Relaxed structures: HfZrV2Si4

In HfZrV2Si4, every Hf atom was replaced by Nb, Mo or Ta. Each began in the structure of HfZrV2Si4, and the atoms and the lattice relaxed within its symmetry.

MoZrV2Si4 (Pmm2), relaxed in PBEsol (VASP):
{"group": "Pmm2", "cell": {"a": 3.133, "b": 7.892, "c": 4.689}, "sites": [["Mo", "1d", 0.5, 0.5, 0.6081], ["Si", "2g", 0, 0.2493, 0.5003], ["Si", "2h", 0.5, 0.2677, 0.9779], ["V", "1b", 0, 0.5, 0.1234], ["V", "1c", 0.5, 0, 0.6148], ["Zr", "1a", 0, 0, 0.1033]]}

TaZrV2Si4 (Pmm2), unstable to distortion according to a learned potential, relaxed in PBEsol (VASP):
{"group": "Pmm2", "cell": {"a": 3.537, "b": 7.197, "c": 4.649}, "sites": [["Si", "2g", 0, 0.2449, 0.6089], ["Si", "2h", 0.5, 0.2665, 0.9896], ["Ta", "1d", 0.5, 0.5, 0.4805], ["V", "1b", 0, 0.5, 0.998], ["V", "1c", 0.5, 0, 0.6108], ["Zr", "1a", 0, 0, 0.1199]]}

MoZrV2Si4 (Pmm2), held on the lattice of HfZrV2Si4, relaxed in r2SCAN (VASP):
{"group": "Pmm2", "cell": {"a": 3.55, "b": 7.322, "c": 4.81}, "sites": [["Mo", "1d", 0.5, 0.5, 0.5706], ["Si", "2g", 0, 0.2464, 0.5431], ["Si", "2h", 0.5, 0.2727, 0.9776], ["V", "1b", 0, 0.5, 0.107], ["V", "1c", 0.5, 0, 0.5987], ["Zr", "1a", 0, 0, 0.0884]]}

MoZrV2Si4 (Pmm2), held on the lattice of HfZrV2Si4, relaxed in PBEsol (VASP):
{"group": "Pmm2", "cell": {"a": 3.545, "b": 7.257, "c": 4.767}, "sites": [["Mo", "1d", 0.5, 0.5, 0.5842], ["Si", "2g", 0, 0.2481, 0.5228], ["Si", "2h", 0.5, 0.2715, 0.9943], ["V", "1b", 0, 0.5, 0.1106], ["V", "1c", 0.5, 0, 0.5962], ["Zr", "1a", 0, 0, 0.0809]]}
